Relaxed structures: IrAl2

Superlattices of IrAl2 and CuAl2 were built with (110) interfaces. Each has n planes of Ir and then n of Cu, and n was varied. Each stands free: its atoms and lattice relaxed, so the two kinds of layer share one in-plane lattice. The two pure crystals are given unstrained, in the same structure.

IrAl2 (Fm-3m), relaxed in BEEF-vdW (VASP):
{"group": "Fm-3m", "cell": {"a": 5.902}, "sites": [["Al", "8c", 0.25, 0.25, 0.25], ["Ir", "4a", 0, 0, 0]]}

IrAl2 (Fm-3m), relaxed in LDA (Quantum ESPRESSO):
{"group": "Fm-3m", "cell": {"a": 5.805}, "sites": [["Al", "8c", 0.25, 0.25, 0.25], ["Ir", "4a", 0, 0, 0]]}

CuIrAl4 (P4/mmm), 1 + 1 superlattice, relaxed in r2SCAN (VASP):
{"group": "P4/mmm", "cell": {"a": 4.12, "c": 5.773}, "sites": [["Al", "4i", 0, 0.5, 0.2492], ["Cu", "1a", 0, 0, 0], ["Ir", "1d", 0.5, 0.5, 0.5]]}

CuIrAl4 (P4/mmm), 1 + 1 superlattice, relaxed in PBEsol (GPAW):
{"group": "P4/mmm", "cell": {"a": 4.121, "c": 5.778}, "sites": [["Al", "4i", 0, 0.5, 0.2491], ["Cu", "1a", 0, 0, 0], ["Ir", "1d", 0.5, 0.5, 0.5]]}

CuIrAl4 (P4/mmm), 1 + 1 superlattice, relaxed in BEEF-vdW (VASP):
{"group": "P4/mmm", "cell": {"a": 4.162, "c": 5.829}, "sites": [["Al", "4i", 0, 0.5, 0.2498], ["Cu", "1a", 0, 0, 0], ["Ir", "1d", 0.5, 0.5, 0.5]]}

CuIrAl4 (P4/mmm), 1 + 1 superlattice, relaxed in LDA (Quantum ESPRESSO):
{"group": "P4/mmm", "cell": {"a": 4.078, "c": 5.722}, "sites": [["Al", "4i", 0, 0.5, 0.2477], ["Cu", "1a", 0, 0, 0], ["Ir", "1d", 0.5, 0.5, 0.5]]}

CuIrAl4 (P4/mmm), 1 + 1 superlattice, relaxed in HSE06 (VASP):
{"group": "P4/mmm", "cell": {"a": 4.14, "c": 5.765}, "sites": [["Al", "4i", 0, 0.5, 0.2519], ["Cu", "1a", 0, 0, 0], ["Ir", "1d", 0.5, 0.5, 0.5]]}

CuIrAl4 (Pmmn), 2 + 2 superlattice, relaxed in PBEsol (GPAW):
{"group": "Pmmn", "origin": 2, "cell": {"a": 4.085, "b": 5.827, "c": 8.246}, "sites": [["Al", "4e", 0.25, 0.0025, 0.1238], ["Al", "4e", 0.25, 0.502, 0.6244], ["Cu", "2a", 0.25, 0.25, 0.3792], ["Ir", "2a", 0.25, 0.25, 0.8714]]}

CuIrAl4 (Pmmn), 2 + 2 superlattice, relaxed in BEEF-vdW (VASP):
{"group": "Pmmn", "origin": 2, "cell": {"a": 4.125, "b": 5.885, "c": 8.321}, "sites": [["Al", "4e", 0.25, 0.002, 0.1227], ["Al", "4e", 0.25, 0.502, 0.6247], ["Cu", "2a", 0.25, 0.25, 0.3788], ["Ir", "2a", 0.25, 0.25, 0.8709]]}

CuIrAl4 (Pmmn), 2 + 2 superlattice, relaxed in HSE06 (VASP):
{"group": "Pmmn", "origin": 2, "cell": {"a": 4.101, "b": 5.846, "c": 8.26}, "sites": [["Al", "4e", 0.25, 0.5006, 0.1195], ["Al", "4e", 0.25, 0.5021, 0.626], ["Cu", "2a", 0.25, 0.25, 0.3797], ["Ir", "2a", 0.25, 0.25, 0.8698]]}

CuIrAl4 (Pmmn), 2 + 2 superlattice, relaxed in LDA (SIESTA):
{"group": "Pmmn", "origin": 2, "cell": {"a": 4.06, "b": 5.796, "c": 8.2}, "sites": [["Al", "4e", 0.25, 0.0031, 0.1244], ["Al", "4e", 0.25, 0.5023, 0.6239], ["Cu", "2a", 0.25, 0.25, 0.379], ["Ir", "2a", 0.25, 0.25, 0.8709]]}

CuAl2 (Fm-3m), relaxed in r2SCAN (VASP):
{"group": "Fm-3m", "cell": {"a": 5.732}, "sites": [["Al", "8c", 0.25, 0.25, 0.25], ["Cu", "4a", 0, 0, 0]]}

CuAl2 (Fm-3m), relaxed in BEEF-vdW (VASP):
{"group": "Fm-3m", "cell": {"a": 5.799}, "sites": [["Al", "8c", 0.25, 0.25, 0.25], ["Cu", "4a", 0, 0, 0]]}

CuAl2 (Fm-3m), relaxed in HSE06 (VASP):
{"group": "Fm-3m", "cell": {"a": 5.757}, "sites": [["Al", "8c", 0.25, 0.25, 0.25], ["Cu", "4a", 0, 0, 0]]}
